Relaxed structures: LiC

In LiC, one C atom in 16 was replaced by P or Ga. All runs used one cell of 32 atoms, in which the atoms and the lattice relaxed.

P substituting for C in LiC (Immm), 1 in 16, spin-polarized, relaxed in PBEsol (VASP):
{"group": "Fmm2", "cell": {"a": 10.74, "b": 14.342, "c": 9.762}, "sites": [["C", "4a", 0, 0, 0.0608], ["C", "4a", 0, 0, 0.5807], ["C", "4a", 0, 0, 0.9321], ["C", "8c", 0, 0.2485, 0.0675], ["C", "8c", 0, 0.2492, 0.9381], ["C", "16e", 0.2494, 0.126, 0.3169], ["C", "16e", 0.2498, 0.1265, 0.1875], ["Li", "8d", 0.1177, 0, 0.7534], ["Li", "8d", 0.137, 0, 0.2196], ["Li", "16e", 0.1181, 0.2493, 0.2526], ["Li", "16e", 0.1303, 0.1264, 0.9996], ["Li", "16e", 0.1344, 0.1316, 0.5072], ["P", "4a", 0, 0, 0.4138]]}

Ga substituting for C in LiC (Immm), 1 in 16, spin-polarized, relaxed in PBEsol (VASP) (doubtful):
{"group": "Fmm2", "cell": {"a": 10.709, "b": 14.514, "c": 9.796}, "sites": [["C", "4a", 0, 0, 0.0493], ["C", "4a", 0, 0, 0.576], ["C", "4a", 0, 0, 0.921], ["C", "8c", 0, 0.2474, 0.9417], ["C", "8c", 0, 0.2477, 0.0703], ["C", "16e", 0.2431, 0.1255, 0.3212], ["C", "16e", 0.2457, 0.1275, 0.1923], ["Ga", "4a", 0, 0, 0.3938], ["Li", "8d", 0.1205, 0, 0.7453], ["Li", "8d", 0.1427, 0, 0.1979], ["Li", "16e", 0.1182, 0.2495, 0.256], ["Li", "16e", 0.1304, 0.1273, 0.5191], ["Li", "16e", 0.132, 0.1289, 0.9987]]}
